Relaxed structures: Bi2VAsO8

One point defect at a time was put into Bi2VAsO8: V-on-Bi antisite (site 2 of 2); H interstitial. The perfect cell has 24 atoms. Its lattice was held, and the atoms relaxed.

Bi2VAsO8 (C2), relaxed in PBE (VASP):
{"group": "C2", "cell": {"a": 7.305, "b": 11.809, "c": 5.166, "beta": 135.0}, "sites": [["As", "2b", 0, 0.25, 0.5], ["Bi", "2a", 0, 0, 0], ["Bi", "2b", 0, 0.75, 0.5], ["O", "4c", 0.1394, 0.5775, 0.3908], ["O", "4c", 0.1432, 0.1717, 0.888], ["O", "4c", 0.2448, 0.3283, 0.6017], ["O", "4c", 0.2487, 0.9226, 0.888], ["V", "2a", 0, 0.5, 0]]}

A neutral V-on-Bi antisite (site 2 of 2) in Bi2VAsO8 (C2), 24-atom cell, spin-polarized, relaxed in PBE (VASP):
24
Lattice="-2.5828 -2.5828 -5.9046 2.5828 2.5828 -5.9046 5.1655 -5.1655 0" pbc="T T T"
V 2.571 -2.596 -11.674
O 3.776 -4.344 -9.813
O 1.309 -0.817 -9.759
As 2.583 -5.166 -8.849
O 3.4 -6.442 -7.983
O 1.765 -3.889 -7.983
O 3.337 -1.251 -7.931
O 1.828 1.251 -7.931
O 4.481 -3.888 -6.732
O 0.712 -1.201 -6.7
Bi 2.502 -2.664 -6.026
Bi -2.502 -2.501 -6.026
V 5.177 -5.152 -5.769
O 3.825 -5.927 -4.957
O 1.341 -4.404 -4.957
O 3.725 -0.736 -4.86
O 1.44 0.736 -4.86
O 3.972 -3.404 -3.909
O 1.274 -1.765 -3.855
V 2.583 0 -3.584
Bi 2.583 -5.166 -2.967
As 0 -2.583 -2.961
O 3.267 -3.86 -0.827
O 1.87 -1.382 -0.796

A neutral H interstitial in Bi2VAsO8 (C2), 24-atom cell, spin-polarized, relaxed in PBE (VASP):
25
Lattice="-2.5828 -2.5828 -5.9046 2.5828 2.5828 -5.9046 5.1655 -5.1655 0" pbc="T T T"
V 2.539 -2.536 -11.735
O 1.347 -0.796 -9.852
O 3.876 -4.439 -9.684
Bi 5.07 -2.689 -8.757
O 1.758 -3.997 -7.968
O 3.251 -6.505 -7.925
O 3.239 -1.294 -7.93
O 1.737 1.093 -7.906
H 1.031 -0.313 -7.222
O 4.338 -3.706 -6.709
O 0.61 -1.048 -6.694
Bi 2.606 -7.674 -5.869
Bi 2.566 -2.513 -5.891
V 4.989 -4.88 -5.466
O 3.798 -0.762 -4.959
O 3.683 -5.95 -4.862
O 1.228 -4.425 -4.88
O 1.369 0.803 -4.822
O 4.042 -3.454 -4.03
O 1.261 -1.789 -3.834
As 0 -2.616 -3.01
As 5.151 -2.635 -2.945
Bi 2.56 0.006 -2.943
O 1.837 -1.243 -0.872
O 3.267 -3.791 -0.848
